Relaxed structures: Sr2Ta2O7

In Sr2Ta2O7 at 20 GPa, every Sr atom was replaced by Ca or Ba. Each began in the structure of Sr2Ta2O7, and the atoms and the lattice relaxed at 20 GPa within its symmetry.

Ca2Ta2O7 (Cmcm), at 20 GPa, relaxed in r2SCAN:
{"group": "Cmcm", "cell": {"a": 3.803, "b": 25.498, "c": 5.399}, "sites": [["Ca", "4c", 0, 0.2882, 0.75], ["Ca", "4c", 0, 0.4436, 0.25], ["O", "4a", 0, 0, 0], ["O", "4c", 0, 0.348, 0.25], ["O", "4c", 0, 0.4543, 0.75], ["O", "8f", 0, 0.1027, 0.5165], ["O", "8f", 0, 0.2135, 0.007], ["Ta", "4c", 0, 0.0566, 0.25], ["Ta", "4c", 0, 0.1662, 0.75]]}

Ca2Ta2O7 (Cmcm), at 20 GPa, relaxed in PBEsol:
{"group": "Cmcm", "cell": {"a": 3.791, "b": 25.402, "c": 5.38}, "sites": [["Ca", "4c", 0, 0.288, 0.75], ["Ca", "4c", 0, 0.4434, 0.25], ["O", "4a", 0, 0, 0], ["O", "4c", 0, 0.3481, 0.25], ["O", "4c", 0, 0.4548, 0.75], ["O", "8f", 0, 0.103, 0.5173], ["O", "8f", 0, 0.2141, 0.0086], ["Ta", "4c", 0, 0.0566, 0.25], ["Ta", "4c", 0, 0.1666, 0.75]]}

Ba2Ta2O7 (Cmcm), at 20 GPa, relaxed in r2SCAN:
{"group": "Cmcm", "cell": {"a": 3.942, "b": 25.116, "c": 5.654}, "sites": [["Ba", "4c", 0, 0.3112, 0.75], ["Ba", "4c", 0, 0.4432, 0.25], ["O", "4a", 0, 0, 0], ["O", "4c", 0, 0.3408, 0.25], ["O", "4c", 0, 0.4465, 0.75], ["O", "8f", 0, 0.1079, 0], ["O", "8f", 0, 0.2182, 0.504], ["Ta", "4c", 0, 0.0591, 0.25], ["Ta", "4c", 0, 0.1731, 0.75]]}

Ba2Ta2O7 (Cmcm), at 20 GPa, relaxed in PBEsol:
{"group": "Cmcm", "cell": {"a": 3.926, "b": 24.936, "c": 5.613}, "sites": [["Ba", "4c", 0, 0.311, 0.75], ["Ba", "4c", 0, 0.443, 0.25], ["O", "4a", 0, 0, 0], ["O", "4c", 0, 0.3406, 0.25], ["O", "4c", 0, 0.4467, 0.75], ["O", "8f", 0, 0.1083, 0.5022], ["O", "8f", 0, 0.2189, 0.5008], ["Ta", "4c", 0, 0.0592, 0.25], ["Ta", "4c", 0, 0.1735, 0.75]]}
